Fe2Ni2N (Cmmm)

The starting structure is that of Fe4N (P-43m), with 1/2 of the Fe replaced by Ni in one ordered arrangement.

Method
We optimised the atoms and lattice with plane-wave PBEsol in GPAW, keeping the symmetry. We then ran all-electron LDA (FLEUR) on the result.

Computing times, on virtual CPUs of a shared server
Method | k-points | One run
PBEsol (GPAW) | 9×9×13 | 5.4 min on 8 CPUs
LDA (FLEUR) | 9×9×13 | not given
One run is the wall time to compute the 5-atom cell from scratch, at fixed geometry with those k-points, plus any analysis of its bands, orbitals and charges, which differs between methods.

A machine-learned potential finds that this structure, once disturbed, distorts and gains at least 24 meV per atom. The density of states is a broadened average over interpolated bands, and can be 20% or more from the value at the Fermi level itself. Bulk Fe2Ni2N was computed with parallel spins. At its relaxed geometry under PBEsol, the lower of two antiparallel starts ends about 50 meV per magnetic atom higher, and no other order was tried.

Structure
The crystal is orthorhombic (Cmmm). Its primitive cell in POSCAR format:
Fe2Ni2N
1.0
3.0855 -2.9636 0
3.0855 2.9636 0
0 0 2.73
N Fe Ni
1 2 2
Direct
0 0 0.8
0.7769 0.2231 0.3
0.2231 0.7769 0.3
0.6981 0.6981 0.8
0.3019 0.3019 0.8

Properties
Formation energy (eV/atom): PBEsol gives −0.024
Spin moment per atom (μB): PBEsol gives 0.97, LDA gives 0.89
Volume per atom (Å³): PBEsol gives 9.99
Density of states at E_F (states/eV per atom): PBEsol gives 1.04, LDA gives 1.08

It has no band gap in PBEsol, and the states at the Fermi level are mainly Fe d and Ni d.